Relaxed structures: TaWMo2S8

Biaxial strain was applied to TaWMo2S8 in the (0001) plane. Positive strain is tensile. The atoms and the rest of the lattice relaxed, so that the only stress is the imposed one.

TaWMo2S8 (P3m1), +0.5% biaxial strain in the (0001) plane, relaxed in r2SCAN+D3(BJ):
{"group": "P3m1", "cell": {"a": 3.224, "c": 24.569}, "sites": [["Mo", "1a", 0, 0, 0.3753], ["Mo", "1c", "2/3", "1/3", 0.6243], ["S", "1a", 0, 0, 0.063], ["S", "1a", 0, 0, 0.1884], ["S", "1a", 0, 0, 0.5618], ["S", "1a", 0, 0, 0.6868], ["S", "1c", "2/3", "1/3", 0.3128], ["S", "1c", "2/3", "1/3", 0.4378], ["S", "1c", "2/3", "1/3", 0.8103], ["S", "1c", "2/3", "1/3", 0.939], ["Ta", "1a", 0, 0, 0.8747], ["W", "1c", "2/3", "1/3", 0.1257]]}

TaWMo2S8 (P3m1), +0.5% biaxial strain in the (0001) plane, relaxed in rVV10:
{"group": "P3m1", "cell": {"a": 3.27, "c": 24.714}, "sites": [["Mo", "1a", 0, 0, 0.3753], ["Mo", "1c", "2/3", "1/3", 0.6242], ["S", "1a", 0, 0, 0.0625], ["S", "1a", 0, 0, 0.1891], ["S", "1a", 0, 0, 0.5612], ["S", "1a", 0, 0, 0.6873], ["S", "1c", "2/3", "1/3", 0.3122], ["S", "1c", "2/3", "1/3", 0.4383], ["S", "1c", "2/3", "1/3", 0.8098], ["S", "1c", "2/3", "1/3", 0.9397], ["Ta", "1a", 0, 0, 0.8747], ["W", "1c", "2/3", "1/3", 0.1258]]}

TaWMo2S8 (P3m1), +0.5% biaxial strain in the (0001) plane, relaxed in HSE06+D3(BJ):
{"group": "P3m1", "cell": {"a": 3.172, "c": 23.685}, "sites": [["Mo", "1a", 0, 0, 0.3752], ["Mo", "1c", "2/3", "1/3", 0.6242], ["S", "1a", 0, 0, 0.0607], ["S", "1a", 0, 0, 0.1909], ["S", "1a", 0, 0, 0.5597], ["S", "1a", 0, 0, 0.6888], ["S", "1c", "2/3", "1/3", 0.3106], ["S", "1c", "2/3", "1/3", 0.4398], ["S", "1c", "2/3", "1/3", 0.8078], ["S", "1c", "2/3", "1/3", 0.9418], ["Ta", "1a", 0, 0, 0.8748], ["W", "1c", "2/3", "1/3", 0.1258]]}

TaWMo2S8 (P3m1), +1% biaxial strain in the (0001) plane, relaxed in r2SCAN+D3(BJ):
{"group": "P3m1", "cell": {"a": 3.24, "c": 24.53}, "sites": [["Mo", "1a", 0, 0, 0.3753], ["Mo", "1c", "2/3", "1/3", 0.6242], ["S", "1a", 0, 0, 0.0632], ["S", "1a", 0, 0, 0.1883], ["S", "1a", 0, 0, 0.5619], ["S", "1a", 0, 0, 0.6867], ["S", "1c", "2/3", "1/3", 0.3129], ["S", "1c", "2/3", "1/3", 0.4377], ["S", "1c", "2/3", "1/3", 0.8104], ["S", "1c", "2/3", "1/3", 0.9389], ["Ta", "1a", 0, 0, 0.8747], ["W", "1c", "2/3", "1/3", 0.1258]]}

TaWMo2S8 (P3m1), +1% biaxial strain in the (0001) plane, relaxed in rVV10:
{"group": "P3m1", "cell": {"a": 3.286, "c": 24.665}, "sites": [["Mo", "1a", 0, 0, 0.3753], ["Mo", "1c", "2/3", "1/3", 0.6241], ["S", "1a", 0, 0, 0.0626], ["S", "1a", 0, 0, 0.189], ["S", "1a", 0, 0, 0.5612], ["S", "1a", 0, 0, 0.6871], ["S", "1c", "2/3", "1/3", 0.3123], ["S", "1c", "2/3", "1/3", 0.4383], ["S", "1c", "2/3", "1/3", 0.8099], ["S", "1c", "2/3", "1/3", 0.9396], ["Ta", "1a", 0, 0, 0.8747], ["W", "1c", "2/3", "1/3", 0.1259]]}

TaWMo2S8 (P3m1), +1% biaxial strain in the (0001) plane, relaxed in HSE06+D3(BJ):
{"group": "P3m1", "cell": {"a": 3.188, "c": 23.657}, "sites": [["Mo", "1a", 0, 0, 0.3752], ["Mo", "1c", "2/3", "1/3", 0.6241], ["S", "1a", 0, 0, 0.0609], ["S", "1a", 0, 0, 0.1908], ["S", "1a", 0, 0, 0.5597], ["S", "1a", 0, 0, 0.6886], ["S", "1c", "2/3", "1/3", 0.3108], ["S", "1c", "2/3", "1/3", 0.4397], ["S", "1c", "2/3", "1/3", 0.8079], ["S", "1c", "2/3", "1/3", 0.9416], ["Ta", "1a", 0, 0, 0.8748], ["W", "1c", "2/3", "1/3", 0.1258]]}

TaWMo2S8 (P3m1), +1.5% biaxial strain in the (0001) plane, relaxed in r2SCAN+D3(BJ):
{"group": "P3m1", "cell": {"a": 3.256, "c": 24.492}, "sites": [["Mo", "1a", 0, 0, 0.3753], ["Mo", "1c", "2/3", "1/3", 0.6242], ["S", "1a", 0, 0, 0.0633], ["S", "1a", 0, 0, 0.1883], ["S", "1a", 0, 0, 0.5619], ["S", "1a", 0, 0, 0.6865], ["S", "1c", "2/3", "1/3", 0.313], ["S", "1c", "2/3", "1/3", 0.4376], ["S", "1c", "2/3", "1/3", 0.8106], ["S", "1c", "2/3", "1/3", 0.9388], ["Ta", "1a", 0, 0, 0.8747], ["W", "1c", "2/3", "1/3", 0.1258]]}

TaWMo2S8 (P3m1), +1.5% biaxial strain in the (0001) plane, relaxed in rVV10:
{"group": "P3m1", "cell": {"a": 3.302, "c": 24.617}, "sites": [["Mo", "1a", 0, 0, 0.3753], ["Mo", "1c", "2/3", "1/3", 0.6241], ["S", "1a", 0, 0, 0.0628], ["S", "1a", 0, 0, 0.189], ["S", "1a", 0, 0, 0.5612], ["S", "1a", 0, 0, 0.687], ["S", "1c", "2/3", "1/3", 0.3124], ["S", "1c", "2/3", "1/3", 0.4382], ["S", "1c", "2/3", "1/3", 0.81], ["S", "1c", "2/3", "1/3", 0.9395], ["Ta", "1a", 0, 0, 0.8747], ["W", "1c", "2/3", "1/3", 0.1259]]}

TaWMo2S8 (P3m1), +1.5% biaxial strain in the (0001) plane, relaxed in HSE06+D3(BJ):
{"group": "P3m1", "cell": {"a": 3.203, "c": 23.629}, "sites": [["Mo", "1a", 0, 0, 0.3752], ["Mo", "1c", "2/3", "1/3", 0.6241], ["S", "1a", 0, 0, 0.0611], ["S", "1a", 0, 0, 0.1907], ["S", "1a", 0, 0, 0.5598], ["S", "1a", 0, 0, 0.6884], ["S", "1c", "2/3", "1/3", 0.3109], ["S", "1c", "2/3", "1/3", 0.4396], ["S", "1c", "2/3", "1/3", 0.808], ["S", "1c", "2/3", "1/3", 0.9415], ["Ta", "1a", 0, 0, 0.8748], ["W", "1c", "2/3", "1/3", 0.1259]]}

TaWMo2S8 (P3m1), +1.5% biaxial strain in the (0001) plane, other dimensions held, relaxed in r2SCAN+D3(BJ):
{"group": "P3m1", "cell": {"a": 3.256, "c": 24.608}, "sites": [["Mo", "1a", 0, 0, 0.3753], ["Mo", "1c", "2/3", "1/3", 0.6242], ["S", "1a", 0, 0, 0.0636], ["S", "1a", 0, 0, 0.188], ["S", "1a", 0, 0, 0.5622], ["S", "1a", 0, 0, 0.6863], ["S", "1c", "2/3", "1/3", 0.3133], ["S", "1c", "2/3", "1/3", 0.4374], ["S", "1c", "2/3", "1/3", 0.8108], ["S", "1c", "2/3", "1/3", 0.9385], ["Ta", "1a", 0, 0, 0.8747], ["W", "1c", "2/3", "1/3", 0.1258]]}

TaWMo2S8 (P3m1), +1.5% biaxial strain in the (0001) plane, other dimensions held, relaxed in rVV10:
{"group": "P3m1", "cell": {"a": 3.302, "c": 24.763}, "sites": [["Mo", "1a", 0, 0, 0.3753], ["Mo", "1c", "2/3", "1/3", 0.6242], ["S", "1a", 0, 0, 0.063], ["S", "1a", 0, 0, 0.1886], ["S", "1a", 0, 0, 0.5616], ["S", "1a", 0, 0, 0.6868], ["S", "1c", "2/3", "1/3", 0.3127], ["S", "1c", "2/3", "1/3", 0.4378], ["S", "1c", "2/3", "1/3", 0.8103], ["S", "1c", "2/3", "1/3", 0.9391], ["Ta", "1a", 0, 0, 0.8747], ["W", "1c", "2/3", "1/3", 0.1258]]}

TaWMo2S8 (P3m1), +1.5% biaxial strain in the (0001) plane, other dimensions held, relaxed in HSE06+D3(BJ):
{"group": "P3m1", "cell": {"a": 3.203, "c": 23.704}, "sites": [["Mo", "1a", 0, 0, 0.3752], ["Mo", "1c", "2/3", "1/3", 0.6241], ["S", "1a", 0, 0, 0.0613], ["S", "1a", 0, 0, 0.1905], ["S", "1a", 0, 0, 0.5599], ["S", "1a", 0, 0, 0.6882], ["S", "1c", "2/3", "1/3", 0.3111], ["S", "1c", "2/3", "1/3", 0.4394], ["S", "1c", "2/3", "1/3", 0.8083], ["S", "1c", "2/3", "1/3", 0.9413], ["Ta", "1a", 0, 0, 0.8748], ["W", "1c", "2/3", "1/3", 0.1259]]}
